Relaxed structures: Ru

In pure Ru, one Ru atom in 27 was replaced by Co, Ir or Au. All runs used one cell of 27 atoms, in which the atoms and the lattice relaxed.

Co substituting for Ru in Ru (Fm-3m), 1 in 27, relaxed in PBEsol (VASP):
{"group": "Fm-3m", "cell": {"a": 11.271}, "sites": [["Co", "4a", 0, 0, 0], ["Ru", "24e", 0, 0, 0.3332], ["Ru", "32f", 0.1666, 0.1666, 0.3334], ["Ru", "48h", 0, 0.1659, 0.1659]]}

Ir substituting for Ru in Ru (Fm-3m), 1 in 27, relaxed in PBEsol (VASP):
{"group": "Fm-3m", "cell": {"a": 11.309}, "sites": [["Ir", "4a", 0, 0, 0], ["Ru", "24e", 0, 0, 0.3336], ["Ru", "32f", 0.1666, 0.1666, 0.3334], ["Ru", "48h", 0, 0.1672, 0.1672]]}

Au substituting for Ru in Ru (Fm-3m), 1 in 27, relaxed in PBEsol (VASP):
{"group": "Fm-3m", "cell": {"a": 11.336}, "sites": [["Au", "4a", 0, 0, 0], ["Ru", "24e", 0, 0, 0.3331], ["Ru", "32f", 0.1664, 0.1664, 0.3336], ["Ru", "48h", 0, 0.1701, 0.1701]]}

Au substituting for Ru in Ru (Fm-3m), 1 in 27, relaxed in r2SCAN (VASP):
{"group": "Fm-3m", "cell": {"a": 11.404}, "sites": [["Au", "4a", 0, 0, 0], ["Ru", "24e", 0, 0, 0.3329], ["Ru", "32f", 0.1663, 0.1663, 0.3337], ["Ru", "48h", 0, 0.1703, 0.1703]]}
